Relaxed structures: Na4Au2CSe

In Na4Au2CSe, every Se atom was replaced by S or Te. Each began in the structure of Na4Au2CSe, and the atoms and the lattice relaxed within its symmetry.

Na4Au2CTe (Amm2), held on the lattice of Na4Au2CSe, relaxed in PBEsol (Quantum ESPRESSO):
{"group": "Amm2", "cell": {"a": 5.71, "b": 8.581, "c": 6.592}, "sites": [["Au", "4c", 0.2411, 0, 0.5534], ["C", "2a", 0, 0, 0.7792], ["Na", "4d", 0, 0.1774, 0.1111], ["Na", "4e", 0.5, 0.1854, 0.8439], ["Te", "2b", 0.5, 0, 0.2041]]}
